Relaxed structures: Y6ZnGeN8

In Y6ZnGeN8, one Ge atom in 4 was replaced by Al or Si. All runs used one cell of 64 atoms, in which the atoms and the lattice relaxed.

Y6ZnGeN8 (P-42m), relaxed in HSE06:
{"group": "P-42m", "cell": {"a": 5.102, "c": 10.084}, "sites": [["Ge", "1a", 0, 0, 0], ["N", "4n", 0.222, 0.222, 0.1053], ["N", "4n", 0.2468, 0.2468, 0.6284], ["Y", "1b", 0.5, 0.5, 0.5], ["Y", "1d", 0.5, 0.5, 0], ["Y", "4m", 0, 0.5, 0.2477], ["Zn", "1c", 0, 0, 0.5]]}

Al substituting for Ge in Y6ZnGeN8 (P-42m), 1 in 4, relaxed in r2SCAN:
{"group": "I-42m", "cell": {"a": 10.206, "c": 20.194}, "sites": [["Al", "2a", 0, 0, 0], ["Ge", "2b", 0, 0, 0.5], ["Ge", "4c", 0, 0.5, 0], ["N", "8i", 0.1107, 0.1107, 0.4469], ["N", "8i", 0.1139, 0.1139, 0.9459], ["N", "8i", 0.1215, 0.1215, 0.1869], ["N", "8i", 0.1225, 0.1225, 0.6866], ["N", "16j", 0.1103, 0.3896, 0.5532], ["N", "16j", 0.1217, 0.3775, 0.3128], ["Y", "8i", 0.2491, 0.2491, 0.0001], ["Y", "8i", 0.2495, 0.2495, 0.2498], ["Y", "16j", 0, 0.2503, 0.376], ["Y", "16j", 0.0014, 0.2492, 0.8763], ["Zn", "4d", 0, 0.5, 0.25], ["Zn", "4e", 0, 0, 0.2495]]}

Al substituting for Ge in Y6ZnGeN8 (P-42m), 1 in 4, relaxed in PBEsol:
{"group": "I-42m", "cell": {"a": 10.145, "c": 20.052}, "sites": [["Al", "2a", 0, 0, 0], ["Ge", "2b", 0, 0, 0.5], ["Ge", "4c", 0, 0.5, 0], ["N", "8i", 0.1113, 0.1113, 0.4465], ["N", "8i", 0.1144, 0.1144, 0.9454], ["N", "8i", 0.1212, 0.1212, 0.1873], ["N", "8i", 0.1222, 0.1222, 0.687], ["N", "16j", 0.1109, 0.389, 0.5536], ["N", "16j", 0.1215, 0.3778, 0.3125], ["Y", "8i", 0.2492, 0.2492, 0.0001], ["Y", "8i", 0.2496, 0.2496, 0.2498], ["Y", "16j", 0.0001, 0.2503, 0.3758], ["Y", "16j", 0.0013, 0.2492, 0.8761], ["Zn", "4d", 0, 0.5, 0.25], ["Zn", "4e", 0, 0, 0.2495]]}

Al substituting for Ge in Y6ZnGeN8 (P-42m), 1 in 4, relaxed in HSE06:
{"group": "I-42m", "cell": {"a": 10.202, "c": 20.143}, "sites": [["Al", "2a", 0, 0, 0], ["Ge", "2b", 0, 0, 0.5], ["Ge", "4c", 0, 0.5, 0], ["N", "8i", 0.1108, 0.1108, 0.447], ["N", "8i", 0.1143, 0.1143, 0.9459], ["N", "8i", 0.1224, 0.1224, 0.1863], ["N", "8i", 0.1236, 0.1236, 0.6859], ["N", "16j", 0.1104, 0.3895, 0.5531], ["N", "16j", 0.1227, 0.3766, 0.3134], ["Y", "8i", 0.2492, 0.2492, 0.0001], ["Y", "8i", 0.2495, 0.2495, 0.2498], ["Y", "16j", 0.0001, 0.2503, 0.3762], ["Y", "16j", 0.0014, 0.2493, 0.8765], ["Zn", "4d", 0, 0.5, 0.25], ["Zn", "4e", 0, 0, 0.2494]]}

Si substituting for Ge in Y6ZnGeN8 (P-42m), 1 in 4, relaxed in r2SCAN:
{"group": "I-42m", "cell": {"a": 10.194, "c": 20.157}, "sites": [["Ge", "2b", 0, 0, 0.5], ["Ge", "4c", 0, 0.5, 0], ["N", "8i", 0.1045, 0.1045, 0.9499], ["N", "8i", 0.1116, 0.1116, 0.4474], ["N", "8i", 0.1221, 0.1221, 0.6865], ["N", "8i", 0.1225, 0.1225, 0.1867], ["N", "16j", 0.1108, 0.3882, 0.0524], ["N", "16j", 0.1217, 0.3765, 0.8143], ["Si", "2a", 0, 0, 0], ["Y", "8i", 0.2478, 0.2478, 0.9993], ["Y", "8i", 0.2497, 0.2497, 0.7502], ["Y", "16j", 0.0002, 0.2477, 0.1231], ["Y", "16j", 0.0002, 0.2503, 0.6237], ["Zn", "4d", 0, 0.5, 0.25], ["Zn", "4e", 0, 0, 0.2506]]}

Si substituting for Ge in Y6ZnGeN8 (P-42m), 1 in 4, relaxed in PBEsol:
{"group": "I-42m", "cell": {"a": 10.134, "c": 20.016}, "sites": [["Ge", "2b", 0, 0, 0.5], ["Ge", "4c", 0, 0.5, 0], ["N", "8i", 0.1051, 0.1051, 0.9495], ["N", "8i", 0.1122, 0.1122, 0.447], ["N", "8i", 0.1219, 0.1219, 0.6868], ["N", "8i", 0.1221, 0.1221, 0.1871], ["N", "16j", 0.1114, 0.3876, 0.0529], ["N", "16j", 0.1214, 0.3768, 0.8139], ["Si", "2a", 0, 0, 0], ["Y", "8i", 0.2478, 0.2478, 0.9993], ["Y", "8i", 0.2497, 0.2497, 0.7502], ["Y", "16j", 0.0002, 0.2477, 0.1233], ["Y", "16j", 0.0002, 0.2503, 0.6239], ["Zn", "4d", 0, 0.5, 0.25], ["Zn", "4e", 0, 0, 0.2505]]}

Si substituting for Ge in Y6ZnGeN8 (P-42m), 1 in 4, relaxed in HSE06:
{"group": "I-42m", "cell": {"a": 10.186, "c": 20.121}, "sites": [["Ge", "2b", 0, 0, 0.5], ["Ge", "4c", 0, 0.5, 0], ["N", "8i", 0.1047, 0.1047, 0.95], ["N", "8i", 0.1116, 0.1116, 0.4476], ["N", "8i", 0.1231, 0.1231, 0.6858], ["N", "8i", 0.1235, 0.1235, 0.1861], ["N", "16j", 0.1109, 0.3881, 0.0523], ["N", "16j", 0.1227, 0.3755, 0.815], ["Si", "2a", 0, 0, 0], ["Y", "8i", 0.2478, 0.2478, 0.9993], ["Y", "8i", 0.2497, 0.2497, 0.7503], ["Y", "16j", 0.0002, 0.2503, 0.6235], ["Y", "16j", 0.0003, 0.2477, 0.1229], ["Zn", "4d", 0, 0.5, 0.25], ["Zn", "4e", 0, 0, 0.2507]]}
